Computed properties of YAgSe2 (C2)

YAgSe2 was modelled from YAgS2 (C2) by replacing S by Se.

VASP relaxed the cell in r2SCAN, with PBE PAW potentials (Se, Y_sv, Ag), a 450 eV cutoff, Gaussian smearing of 0.02 eV. That geometry also served for the hybrid HSE06 (VASP).

Computing times, on virtual CPUs of a shared Intel Xeon server
Method | k-points | One run
r2SCAN (VASP) | 9×9×5 | not given
rSCAN (GPAW) | 9×9×5 | 5 min on 2 CPUs
r2SCANh (VASP) | 5×5×3 | not given
HSE06 (VASP) | 5×5×3 | not given
One run is the wall time to compute the 4-atom cell from scratch, at fixed geometry with those k-points, plus any analysis of its bands, orbitals and charges, which differs between methods.

A mobility here is the drift mobility that phonons alone allow, with no impurities, defects or alloy disorder; a Hall mobility can be 0.6 to 2 times that. It is from the Boltzmann equation at the r2SCAN geometry, with bands fitted to a separate HSE06 run and spin–orbit coupling added. The phonons and couplings are PBEsol's, as the program for them takes no meta-GGA. The phonons are adjusted to match the speeds of sound and zone-centre vibrations of r2SCAN (VASP), and PBEsol's permittivity is lowered by a rule tuned to measured ones. In tests with r2SCAN the mobility was 0.7 to 1.2 times the highest measured one for the purest crystals (Si, Ge, GaAs and InP). Across 33 crystals this ratio was typically 1.3, as it was with PBEsol, and between 0.8 and 5 in four cases out of five. A change of under about 10% can be numerical. For holes, two kinds of valley lie so close in energy that HSE06's usual error could change the mobility greatly.

The crystal is monoclinic (C2). Its primitive cell in extended XYZ format, in Å:
4
Lattice="3.5457 -2.1113 0.0361 3.5457 2.1113 0.0361 -1.16 0 6.6724" pbc="T T T"
Se 4.102 0.997 4.962
Se 1.83 0.997 1.783
Y 2.966 -1.098 3.372
Ag 3.546 -2.006 0.036

Band gap (eV): r2SCAN gives 1.32, HSE06 gives 1.82
Formation energy (eV/atom): r2SCAN gives −1.426
Volume per atom (Å³): r2SCAN gives 25.02
Electron mobility at 300 K (mean over directions), in cm²/(V s): r2SCAN gives 56.0

In r2SCAN the gap is indirect; the valence edge is mainly Se p and Ag d; the conduction edge is mainly Y d. PBEsol in the program Quantum ESPRESSO disagrees on the band gap, giving 0.72 eV. PBEsol+SOC in the program GPAW disagrees on the band gap, giving 0.83 eV.

At 0 K, r2SCAN finds no imaginary vibration at the zone centre.